Relaxed structures: CaAg3In

Films of CaAg3In with (100) faces were cut to different thicknesses. Each has the bulk's composition, and bare surfaces. Indices refer to the conventional cell of the ordered crystal (I4mm). The in-plane lattice was held at the bulk's, and all atoms relaxed.

CaAg3In (I4mm), relaxed in PBEsol:
{"group": "I4mm", "cell": {"a": 4.12, "c": 12.892}, "sites": [["Ag", "2a", 0, 0, 0.5813], ["Ag", "4b", 0, 0.5, 0.2254], ["Ca", "2a", 0, 0, 0.9998], ["In", "2a", 0, 0, 0.3715]]}

The (100) surface of CaAg3In (I4mm), 4.1 Å film, relaxed in r2SCAN:
10
Lattice="12.9329 0 0 0 4.1845 0 0 0 15.0598" pbc="T T F"
In 11.44 2.092 5.79
Ag 9.646 0 6.315
Ag 1.136 2.092 6.84
Ag 3.115 0 6.948
Ca 5.747 2.092 6.868
Ag 9.582 2.092 8.112
Ag 7.602 0 8.219
Ca 12.213 0 8.192
Ag 3.18 2.092 8.745
In 4.974 0 9.27

The (100) surface of CaAg3In (I4mm), 4.1 Å film, relaxed in PBEsol:
10
Lattice="12.8922 0 0 0 4.1197 0 0 0 15.0598" pbc="T T F"
In 11.428 2.06 5.818
Ag 9.635 0 6.327
Ag 3.082 0 6.949
Ag 1.128 2.06 6.866
Ca 5.713 2.06 6.855
Ag 9.528 2.06 8.11
Ag 7.574 0 8.194
Ca 12.159 0 8.205
Ag 3.189 2.06 8.732
In 4.982 0 9.242

The (100) surface of CaAg3In (I4mm), 6.2 Å film, relaxed in r2SCAN:
15
Lattice="12.9329 0 0 0 4.1845 0 0 0 17.1196" pbc="T T F"
In 11.193 2.092 6.192
Ag 0.934 2.092 6.533
Ag 9.416 0 6.573
Ca 6.81 2.092 6.583
Ag 2.69 0 6.783
In 4.879 0 8.56
Ag 7.574 0 8.56
Ca 12.608 0 8.56
Ag 3.007 2.092 8.56
Ag 9.566 2.092 8.56
Ag 2.69 0 10.336
Ag 9.416 0 10.547
Ca 6.81 2.092 10.536
Ag 0.934 2.092 10.587
In 11.193 2.092 10.927

The (100) surface of CaAg3In (I4mm), 6.2 Å film, relaxed in PBEsol:
15
Lattice="12.8922 0 0 0 4.1197 0 0 0 17.1196" pbc="T T F"
In 11.189 2.06 6.339
Ag 0.966 2.06 6.472
Ag 9.38 0 6.637
Ca 6.716 2.06 6.581
Ag 2.744 0 6.718
In 4.813 0 8.56
Ag 7.471 0 8.56
Ca 12.837 0 8.56
Ag 2.906 2.06 8.56
Ag 9.389 2.06 8.56
Ag 2.744 0 10.402
Ag 9.38 0 10.483
Ca 6.716 2.06 10.539
Ag 0.966 2.06 10.647
In 11.189 2.06 10.781

The (100) surface of CaAg3In (I4mm), 8.2 Å film, relaxed in r2SCAN:
20
Lattice="12.9329 0 0 0 4.1845 0 0 0 19.1794" pbc="T T F"
In 10.986 2.092 6.16
Ag 2.451 0 6.644
Ca 7.278 2.092 6.657
Ag 0.7 2.092 6.952
Ag 9.462 0 7.056
In 5.082 0 7.811
Ag 3.272 2.092 8.223
Ca 12.2 0 8.666
Ag 9.607 2.092 9.022
Ag 7.596 0 9.119
Ag 1.13 2.092 10.06
Ag 3.141 0 10.158
Ca 5.733 2.092 10.513
Ag 9.738 0 10.956
In 11.548 2.092 11.368
Ag 2.995 2.092 12.124
Ag 7.166 0 12.228
Ca 0.812 0 12.523
Ag 8.918 2.092 12.535
In 4.52 0 13.02

The (100) surface of CaAg3In (I4mm), 8.2 Å film, relaxed in PBEsol:
20
Lattice="12.8922 0 0 0 4.1197 0 0 0 19.1794" pbc="T T F"
In 11.003 2.06 6.237
Ag 2.482 0 6.661
Ca 7.235 2.06 6.72
Ag 0.729 2.06 6.983
Ag 9.422 0 7.07
In 5.041 0 7.892
Ag 3.234 2.06 8.274
Ca 12.166 0 8.666
Ag 9.554 2.06 9.002
Ag 7.552 0 9.114
Ag 1.106 2.06 10.066
Ag 3.108 0 10.177
Ca 5.72 2.06 10.514
Ag 9.68 0 10.905
In 11.487 2.06 11.288
Ag 2.976 2.06 12.109
Ag 7.175 0 12.197
Ca 0.788 0 12.459
Ag 8.929 2.06 12.518
In 4.557 0 12.943

The (100) surface of CaAg3In (I4mm), 10.3 Å film, relaxed in r2SCAN:
25
Lattice="12.9329 0 0 0 4.1845 0 0 0 21.2392" pbc="T T F"
Ag 0.825 2.092 6.295
In 11.023 2.092 6.386
Ag 2.62 0 6.456
Ca 6.997 2.092 6.771
Ag 9.356 0 7.013
In 4.835 0 8.134
Ag 2.947 2.092 8.334
Ca 0.076 0 8.445
Ag 9.358 2.092 8.858
Ag 7.437 0 9.136
Ag 3.177 0 10.62
Ag 9.829 0 10.62
Ag 1.356 2.092 10.62
Ca 5.561 2.092 10.62
In 11.621 2.092 10.62
Ag 7.437 0 12.104
Ag 9.358 2.092 12.382
Ca 0.076 0 12.794
Ag 2.947 2.092 12.905
In 4.835 0 13.105
Ag 9.356 0 14.227
Ca 6.997 2.092 14.468
Ag 2.62 0 14.784
Ag 0.825 2.092 14.945
In 11.023 2.092 14.853

The (100) surface of CaAg3In (I4mm), 10.3 Å film, relaxed in PBEsol:
25
Lattice="12.8922 0 0 0 4.1197 0 0 0 21.2392" pbc="T T F"
Ag 0.837 2.06 6.34
Ag 2.627 0 6.507
In 11.027 2.06 6.475
Ca 6.977 2.06 6.806
Ag 9.319 0 7.044
In 4.813 0 8.173
Ag 2.923 2.06 8.383
Ca 0.13 0 8.484
Ag 9.303 2.06 8.876
Ag 7.394 0 9.14
Ag 3.152 0 10.62
Ag 9.759 0 10.62
Ag 1.313 2.06 10.62
Ca 5.556 2.06 10.62
In 11.558 2.06 10.62
Ag 7.394 0 12.1
Ag 9.303 2.06 12.364
Ca 0.13 0 12.755
Ag 2.923 2.06 12.856
In 4.813 0 13.066
Ag 9.319 0 14.195
Ca 6.977 2.06 14.433
Ag 2.627 0 14.733
In 11.027 2.06 14.764
Ag 0.837 2.06 14.899
